Relaxed structures: Ge2Bi2Te5

The Ge and Bi atoms of Ge2Bi2Te5 were arranged in different patterns on the sites that they share. All patterns used one cell of 18 atoms with 8 of these sites, and the atoms and the lattice relaxed.

Ge2Bi2Te5 (P1), relaxed in HSE06:
18
Lattice="-0.1786 -3.13 6.8675 7.0871 3.2702 -0.1238 0.106 9.3206 6.8362" pbc="T T T"
Bi 5.502 3.225 2.853
Te 1.48 0.038 4.02
Bi 1.458 2.986 3.992
Te 4.344 3.358 5.513
Te 4.487 9.583 5.498
Ge 6.964 9.277 6.746
Ge 6.822 3.051 6.761
Te -0.065 -3.013 6.867
Te 0.078 3.212 6.852
Te 2.685 0.207 8.142
Te 2.828 6.432 8.126
Ge 2.451 3.003 8.235
Ge 2.593 9.228 8.219
Te 5.668 3.258 9.317
Te 5.81 9.483 9.301
Bi 5.466 6.32 9.704
Bi 1.421 6.082 10.844
Te 1.443 3.133 10.872

Ge2Bi2Te5 (P1), relaxed in PBEsol:
18
Lattice="-0.0704 -3.0639 6.7557 6.8361 3.1377 -0.0456 0.0574 9.2008 6.7603" pbc="T T T"
Bi 5.404 3.112 2.879
Bi 1.459 2.999 3.937
Te 1.498 -0.007 4.047
Te 1.562 6.126 4.049
Te 4.156 3.345 5.561
Te 4.22 9.477 5.564
Te -0.042 -3 6.757
Ge 6.701 2.982 6.76
Te 0.022 3.132 6.759
Ge 6.765 9.114 6.762
Te 2.688 0.134 7.931
Te 2.752 6.266 7.933
Ge 2.467 2.954 8.059
Ge 2.531 9.086 8.061
Te 5.452 3.145 9.275
Te 5.516 9.278 9.277
Bi 5.398 6.18 9.637
Bi 1.452 6.067 10.695

Ge2Bi2Te5 (P1), relaxed in r2SCAN:
18
Lattice="-0.1793 -3.1427 6.8813 7.1058 3.2774 -0.127 0.0928 9.3641 6.8522" pbc="T T T"
Bi 5.528 3.243 2.861
Te 1.486 0.028 4.03
Bi 1.488 3.014 4.001
Te 4.354 3.382 5.526
Te 4.49 9.636 5.512
Ge 6.835 3.041 6.798
Ge 6.971 9.294 6.783
Te -0.082 -3.027 6.869
Te 0.054 3.226 6.854
Te 2.68 0.214 8.13
Te 2.816 6.468 8.115
Ge 2.43 3.007 8.248
Ge 2.566 9.261 8.234
Te 5.675 3.262 9.341
Te 5.811 9.515 9.326
Bi 5.485 6.354 9.728
Te 1.443 3.139 10.896
Bi 1.445 6.125 10.867

Ge2Bi2Te5 (P1), P1 order with 61% unlike pairs, relaxed in PBEsol:
18
Lattice="0.0134 -3.0465 6.7747 6.7885 3.104 0.0314 0.0989 9.1747 6.7923" pbc="T T T"
Te 5.377 6.1 2.808
Ge 5.505 3.06 2.979
Bi 1.501 3.002 3.933
Te 1.404 -0.011 3.968
Te 1.547 6.107 4.061
Te 4.158 3.273 5.438
Te 0.11 3.173 6.802
Bi 6.809 3.021 6.91
Te 0.11 9.081 6.864
Ge 6.692 9.159 6.925
Te 2.924 0.142 8.042
Te 2.802 6.182 7.99
Ge 2.627 8.982 8.018
Ge 2.623 2.987 8.076
Te 5.492 9.342 9.45
Bi 5.47 6.135 9.694
Bi 1.469 6.057 10.744
Te 4.211 6.456 12.402

Ge2Bi2Te5 (P1), P1 order with 61% unlike pairs, relaxed in r2SCAN:
18
Lattice="-0.064 -3.1287 6.9159 7.0181 3.2145 -0.034 0.1202 9.3182 6.886" pbc="T T T"
Te 5.673 6.317 2.744
Ge 5.637 3.147 3.019
Te 1.364 0.018 3.986
Bi 1.56 3.032 4.027
Te 4.34 3.251 5.403
Te 4.401 9.601 5.639
Te 0.115 3.237 6.926
Te 0.224 9.267 6.885
Bi 6.973 3.063 6.989
Ge 6.84 9.3 6.977
Te 2.848 0.199 8.225
Te 2.894 6.347 8.157
Ge 2.645 9.106 8.173
Ge 2.55 3.009 8.295
Te 5.758 9.549 9.521
Bi 5.558 6.261 9.849
Te 1.532 3.122 10.945
Bi 1.492 6.116 10.897

Ge2Bi2Te5 (P1), P1 order with 56% unlike pairs, relaxed in HSE06:
18
Lattice="0.0498 -3.1383 6.9424 6.9309 2.9608 -0.0386 -0.193 9.2457 6.8654" pbc="T T T"
Te 6.801 2.904 -0.001
Ge 5.8 2.762 2.639
Te 1.254 -0.08 4.086
Bi 1.451 2.922 4.156
Te 4.069 3.252 5.468
Bi 6.868 2.716 7.028
Te 6.763 6.157 6.959
Ge -0.096 6.027 7.197
Bi 2.757 9.128 7.958
Bi 2.703 3.03 8.119
Te 2.717 -0.044 8.303
Te 2.435 6.147 8.426
Te 5.386 9.229 9.535
Te 5.465 3.092 9.695
Ge 5.733 5.893 9.707
Te 1.174 3.13 11.051
Ge 1.489 5.959 11.076
Te 3.959 6.124 12.217

Ge2Bi2Te5 (P1), P1 order with 56% unlike pairs, relaxed in PBEsol:
18
Lattice="0.0435 -3.0756 6.8015 6.7795 3.0053 0.004 -0.0381 9.1285 6.7556" pbc="T T T"
Ge 5.631 2.818 2.722
Te 5.315 6.141 2.815
Te 1.317 -0.121 4.028
Bi 1.446 2.961 4.058
Te 4.124 3.361 5.312
Te 6.615 12.028 6.728
Te 6.593 6.152 6.795
Bi 6.736 2.834 6.931
Ge 6.749 9.024 7.056
Bi 2.754 9.046 7.92
Bi 2.625 3.006 7.993
Te 2.825 -0.032 8.081
Te 2.582 6.064 8.214
Te 5.437 9.124 9.509
Ge 5.589 5.935 9.612
Te 1.256 3.098 10.866
Ge 1.578 5.983 10.866
Te 4.083 6.19 12.033

Ge2Bi2Te5 (P1), P1 order with 56% unlike pairs, relaxed in r2SCAN:
18
Lattice="0.0553 -3.1485 6.9511 6.9574 2.9807 -0.0287 -0.1728 9.2818 6.8764" pbc="T T T"
Te 6.822 2.918 0.002
Ge 5.835 2.767 2.655
Te 1.268 -0.095 4.094
Bi 1.452 2.944 4.161
Te 4.099 3.265 5.474
Bi 6.89 2.744 7.032
Te 6.792 6.198 6.979
Ge -0.075 6.057 7.23
Bi 2.774 9.183 7.975
Bi 2.723 3.046 8.139
Te 2.739 -0.044 8.3
Te 2.469 6.171 8.421
Te 5.419 9.271 9.576
Te 5.496 3.116 9.735
Ge 5.784 5.919 9.75
Te 1.206 3.141 11.078
Ge 1.535 5.991 11.08
Te 3.998 6.168 12.226

Ge2Bi2Te5 (P1), P1 order with 44% unlike pairs, relaxed in HSE06:
18
Lattice="0.0266 -3.0256 6.9079 6.9347 3.1184 0.0607 0.0884 9.3107 7.0136" pbc="T T T"
Ge 5.93 2.984 2.821
Te 5.567 6.217 2.959
Bi 1.555 3.012 4.046
Te 1.436 -0.002 4.139
Te 4.217 3.297 5.566
Te 4.264 9.523 5.873
Bi 6.928 3.054 7.033
Te 6.9 6.425 7.066
Te 0.225 9.277 7.147
Ge 6.687 9.309 7.12
Bi 2.702 3.142 8.167
Ge 2.764 9.132 8.21
Te 2.874 0.103 8.283
Te 2.799 6.365 8.476
Te 5.755 9.514 9.787
Bi 5.62 6.18 10.027
Ge 1.385 6.145 10.834
Te 1.454 3.343 11.19

Ge2Bi2Te5 (P1), P1 order with 44% unlike pairs, relaxed in PBEsol:
18
Lattice="0.0098 -3.0158 6.7739 6.8108 3.072 0.0272 0.076 9.1251 6.8093" pbc="T T T"
Te 2.934 2.974 1.28
Ge 5.738 2.993 2.795
Te 5.46 6.03 2.851
Te 1.467 -0.1 4.022
Bi 1.566 2.977 3.964
Te 1.459 6.193 4.192
Te 4.219 3.379 5.361
Te 4.098 9.324 5.634
Bi 0.036 -0.081 6.846
Te 6.739 6.247 6.779
Te 0.139 9.031 6.86
Ge 6.543 9.155 6.914
Bi 2.648 3.039 8.031
Ge 2.625 8.998 8.046
Te 2.702 6.193 8.191
Te 5.553 9.279 9.545
Bi 5.468 6.103 9.73
Ge 1.358 6.035 10.64

Ge2Bi2Te5 (P1), P1 order with 44% unlike pairs, relaxed in r2SCAN:
18
Lattice="0.0329 -3.0378 6.9224 6.9688 3.1283 0.0659 0.1019 9.3227 7.0172" pbc="T T T"
Ge 5.977 3.003 2.861
Te 5.604 6.219 2.964
Te 1.465 -0.027 4.148
Bi 1.582 3.038 4.061
Te 4.264 3.278 5.558
Te 4.283 9.531 5.885
Bi 6.985 3.078 7.05
Te 6.952 6.431 7.073
Te 0.22 9.273 7.15
Ge 6.699 9.344 7.135
Bi 2.736 3.144 8.196
Ge 2.749 9.142 8.213
Te 2.905 0.086 8.294
Te 2.833 6.37 8.477
Te 5.793 9.524 9.816
Bi 5.656 6.201 10.039
Ge 1.394 6.162 10.829
Te 1.486 3.333 11.207
